Relaxed structures from a DFT study of β-Ga2O3 (C2/m) with Sn on 1.67% of the Ga sites (6.3×10²⁰ cm⁻³); periodic array of neutral dopants, site beside 6 O, at the undoped r2SCAN lattice

They can include metastable forms, forms that only their symmetry keeps from distorting, and reference structures, such as a clean host or a free molecule. Many lattices were held, and may come from another functional.

A doped cell (59 Ga, 90 O and 1 Sn atoms), relaxed in r2SCAN on the undoped crystal's lattice:
150
Lattice="7.5168 7.5993 -5.6385 7.5168 -7.5993 -5.6385 -10.8679 0 -5.6456" pbc="T T T"
Ga 4.864 -0.002 -15.253
O 1.587 0.001 -14.714
O 5.348 -0.004 -13.485
Ga 2.071 -3.039 -12.944
Ga 2.071 -0.001 -12.944
Ga 2.057 3.032 -12.949
O 3.072 -1.52 -12.661
O 9.204 -0.004 -12.664
O 3.07 1.521 -12.66
Ga -1.141 -3.037 -12.333
Ga 4.978 -1.52 -12.329
Ga -1.141 -0.002 -12.333
Ga 11.11 -0.001 -12.325
Ga 4.976 1.509 -12.332
Ga -1.139 3.029 -12.321
O 0.743 -3.04 -11.632
O 6.868 -1.52 -11.631
O 0.743 0 -11.632
O 12.993 -0.001 -11.615
O 6.872 1.512 -11.633
O 0.739 3.035 -11.627
O -1.315 -4.557 -10.933
O 4.811 -3.04 -10.932
O -1.314 -1.52 -10.933
O 10.939 -1.52 -10.932
O 4.811 0 -10.932
O -1.315 1.517 -10.933
O 10.939 1.519 -10.93
O 4.818 3.046 -10.931
O -1.327 4.562 -10.931
Ga 0.571 -4.559 -10.238
Ga 6.699 -3.023 -10.234
Ga 0.572 -1.52 -10.248
Ga 12.817 -1.52 -10.215
Ga 6.699 -0.017 -10.234
Ga 0.571 1.52 -10.238
Ga 12.82 1.521 -10.222
Ga 6.707 2.971 -10.237
Ga 0.556 4.556 -10.233
O -3.654 -6.083 -9.906
O 2.479 -4.557 -9.9
O -3.642 -3.04 -9.895
O 8.608 -3.037 -9.904
O 2.477 -1.52 -9.894
O -3.642 0 -9.895
O 8.608 -0.003 -9.904
O 2.479 1.518 -9.9
O -3.654 3.043 -9.906
O 8.614 3.044 -9.895
O 2.464 4.545 -9.908
O -3.652 6.079 -9.922
Ga 3.481 -6.075 -9.618
Ga -2.647 -4.567 -9.63
Ga 3.482 -3.038 -9.62
Ga -2.638 -1.52 -9.62
Ga 9.612 -1.52 -9.615
Ga 3.482 -0.001 -9.62
Ga -2.647 1.528 -9.63
Ga 9.612 1.512 -9.615
Ga 3.481 3.036 -9.618
Ga -2.653 4.562 -9.615
Ga 3.41 6.079 -9.602
O 0.195 -6.075 -9.077
O -5.934 -4.554 -9.083
O 6.332 -4.535 -9.069
O 0.199 -3.037 -9.085
O -5.932 -1.52 -9.089
O 6.327 -1.52 -9.072
O 0.199 -0.002 -9.085
O -5.934 1.515 -9.083
O 6.332 1.495 -9.069
O 0.195 3.035 -9.077
O -5.929 4.558 -9.075
O 0.207 6.079 -9.077
O 6.334 4.487 -9.033
O -2.172 -4.572 -7.853
O -2.172 1.532 -7.853
O 3.972 6.079 -7.855
O 3.964 -6.084 -7.847
O 10.093 -4.557 -7.843
O 3.952 -3.039 -7.845
O -2.181 -1.52 -7.832
O 10.093 -1.52 -7.844
O 3.952 -0.001 -7.845
O 10.093 1.518 -7.843
O 3.964 3.044 -7.847
O -2.169 4.564 -7.846
O 10.105 4.553 -7.821
Ga 0.687 -6.085 -7.311
Ga 6.817 -4.549 -7.297
Ga 0.713 -3.05 -7.333
Ga -5.466 -1.52 -7.315
Ga 6.819 -1.52 -7.303
Ga 0.713 0.011 -7.333
Ga -5.46 1.527 -7.31
Ga 6.817 1.509 -7.297
Ga 0.687 3.045 -7.311
Ga 0.68 6.079 -7.304
Ga 6.824 4.539 -7.243
O 7.815 6.079 -7.059
O 7.825 -6.064 -7.01
O 1.69 -4.569 -7.014
O -4.465 -3.042 -7.027
O 7.82 -3.036 -7.013
O 1.675 -1.52 -6.989
O -4.465 0.002 -7.027
O 7.82 -0.004 -7.013
O 1.69 1.529 -7.014
O -4.447 3.038 -7.022
O 7.825 3.025 -7.01
O 1.687 4.563 -7.026
Ga 3.604 -4.565 -6.692
Ga -2.574 -3.067 -6.727
Ga -8.659 -1.52 -6.682
Ga 3.603 -1.52 -6.69
Ga -2.574 0.027 -6.727
Ga -8.656 1.531 -6.682
Ga 3.604 1.525 -6.692
Ga -2.541 3.05 -6.694
Ga 3.593 4.561 -6.687
O 5.488 -4.562 -5.99
O -0.642 -3.066 -6.015
O -6.778 -1.52 -5.988
O 5.49 -1.52 -5.993
O -0.642 0.027 -6.015
O -6.777 1.525 -5.989
O 5.488 1.522 -5.99
O -0.645 3.048 -5.995
O 5.476 4.561 -5.976
O 3.44 -3.046 -5.299
O -2.76 -1.52 -5.29
O -8.844 -0.002 -5.293
O 3.44 0.006 -5.299
O -2.699 1.514 -5.293
O 3.423 3.041 -5.291
Ga 5.326 -3.039 -4.598
Sn -0.802 -1.52 -4.592
Ga -6.961 0.004 -4.595
Ga 5.326 -0.001 -4.598
Ga -0.81 1.589 -4.598
Ga 5.303 3.038 -4.584
O -5.053 0.015 -4.27
O 1.098 1.516 -4.257
O 1.187 -1.52 -4.23
Ga 2.163 -3.077 -3.958
Ga 2.163 0.037 -3.958
Ga 2.096 3.048 -3.976
O -1.183 0.072 -3.394
O 2.588 0.007 -2.183
Ga -0.692 0.021 -1.605

A doped cell (59 Ga, 90 O and 1 Sn atoms), relaxed in r2SCAN on the undoped crystal's lattice:
150
Lattice="7.5168 7.5993 -5.6385 7.5168 -7.5993 -5.6385 -10.8679 0 -5.6456" pbc="T T T"
Ga 4.857 0 -15.254
O 1.6 0.005 -14.705
O 5.353 -0.005 -13.487
Ga 2.076 -3.043 -12.934
Ga 2.076 0.003 -12.934
Ga 2.079 3.047 -12.934
O 3.074 -1.52 -12.654
O 9.212 -0.004 -12.671
O 3.078 1.525 -12.653
Ga -1.149 -3.04 -12.334
Ga 4.98 -1.52 -12.328
Ga -1.148 0.001 -12.334
Ga 4.987 1.514 -12.332
Ga -1.157 3.036 -12.339
Ga 11.099 0.034 -12.239
O 0.738 -3.041 -11.633
O 6.866 -1.52 -11.628
O 0.738 0.001 -11.633
O 13 0.011 -11.606
O 6.874 1.518 -11.634
O 0.732 3.037 -11.637
O -1.321 -4.56 -10.942
O 4.812 -3.038 -10.93
O -1.316 -1.52 -10.946
O 10.933 -1.52 -10.886
O 4.812 -0.002 -10.93
O -1.321 1.52 -10.942
O 10.935 1.53 -10.905
O 4.818 3.041 -10.938
O -1.334 4.565 -10.935
Ga 0.565 -4.555 -10.241
Ga 6.692 -3.042 -10.231
Ga 0.565 -1.52 -10.239
Ga 12.828 -1.52 -10.208
Ga 6.692 0.003 -10.231
Ga 0.565 1.515 -10.241
Ga 12.835 1.526 -10.211
Ga 6.698 3.043 -10.241
Ga 0.523 4.542 -10.245
O -3.646 -6.077 -9.904
O 2.476 -4.533 -9.9
O -3.649 -3.042 -9.905
O 8.6 -3.042 -9.908
O 2.473 -1.52 -9.903
O -3.649 0.003 -9.905
O 8.6 0.002 -9.908
O 2.476 1.493 -9.9
O -3.646 3.037 -9.904
O 8.602 3.049 -9.897
O 2.449 4.464 -9.911
O -3.653 6.079 -9.902
Ga 3.514 -6.009 -9.604
Ga -2.645 -4.561 -9.633
Ga 3.486 -3.023 -9.616
Ga -2.65 -1.52 -9.65
Ga 9.588 -1.52 -9.597
Ga 3.486 -0.017 -9.616
Ga -2.645 1.521 -9.633
Ga 9.59 1.523 -9.607
Ga 3.514 2.969 -9.604
Ga -2.66 4.56 -9.616
Sn 3.521 6.079 -9.598
O 0.187 -6.07 -9.078
O -5.917 -4.552 -9.069
O 6.325 -4.568 -9.078
O 0.202 -3.039 -9.082
O -5.926 -1.52 -9.084
O 6.331 -1.52 -9.077
O 0.202 -0.001 -9.082
O -5.917 1.512 -9.069
O 6.325 1.528 -9.078
O 0.187 3.03 -9.078
O -5.917 4.554 -9.067
O 6.301 4.584 -9.093
O 0.255 6.079 -9.082
O -2.159 -4.574 -7.863
O -2.147 -1.52 -7.887
O -2.159 1.535 -7.863
O 3.968 -6.085 -7.828
O 10.08 -4.56 -7.844
O 3.97 -3.037 -7.845
O 10.082 -1.52 -7.837
O 3.97 -0.002 -7.845
O 10.08 1.52 -7.844
O 3.968 3.045 -7.828
O -2.164 4.564 -7.849
O 10.088 4.56 -7.838
O 4.012 6.079 -7.713
Ga 0.685 -6.08 -7.31
Ga 6.807 -4.561 -7.304
Ga 0.709 -3.044 -7.319
Ga -5.449 -1.52 -7.317
Ga 6.81 -1.52 -7.305
Ga 0.709 0.004 -7.319
Ga -5.438 1.512 -7.295
Ga 6.807 1.522 -7.304
Ga 0.685 3.041 -7.31
Ga 6.79 4.562 -7.309
Ga 0.676 6.079 -7.29
O 7.802 -6.087 -7.03
O 1.698 -4.568 -7.023
O -4.431 -3.03 -7.008
O 7.809 -3.042 -7.022
O 1.699 -1.52 -7.021
O -4.431 -0.01 -7.008
O 7.809 0.002 -7.022
O 1.698 1.528 -7.023
O -4.439 3.035 -7.015
O 7.802 3.047 -7.03
O 1.695 4.563 -7.032
O 7.798 6.079 -7.03
Ga -2.502 -3.053 -6.752
Ga -2.502 0.013 -6.752
Ga 3.603 -4.551 -6.682
Ga -8.677 -1.52 -6.699
Ga 3.605 -1.52 -6.685
Ga -8.674 1.523 -6.701
Ga 3.603 1.511 -6.682
Ga -2.53 3.046 -6.693
Ga 3.582 4.525 -6.6
O 5.483 -4.561 -5.984
O -0.625 -3.047 -6.009
O -6.771 -1.52 -5.991
O 5.486 -1.52 -5.987
O -0.625 0.007 -6.009
O -6.785 1.523 -5.998
O 5.483 1.521 -5.984
O -0.643 3.042 -5.996
O 5.483 4.549 -5.967
O -2.632 -1.52 -5.388
O 3.429 -3.042 -5.29
O -8.851 -0.005 -5.296
O 3.429 0.002 -5.29
O -2.699 1.519 -5.3
O 3.419 3.03 -5.267
Ga 5.314 -3.041 -4.591
Ga -0.749 -1.52 -4.631
Ga -6.994 0.017 -4.606
Ga 5.314 0.001 -4.591
Ga -0.819 1.516 -4.603
Ga 5.318 3.034 -4.572
O 1.121 -1.52 -4.261
O -5.068 0.096 -4.272
O 1.085 1.511 -4.259
Ga 2.109 -3.047 -3.974
Ga 2.109 0.007 -3.974
Ga 2.073 3.036 -3.969
O -1.216 -0.024 -3.455
O 2.572 0 -2.199
Ga -0.727 -0.002 -1.671
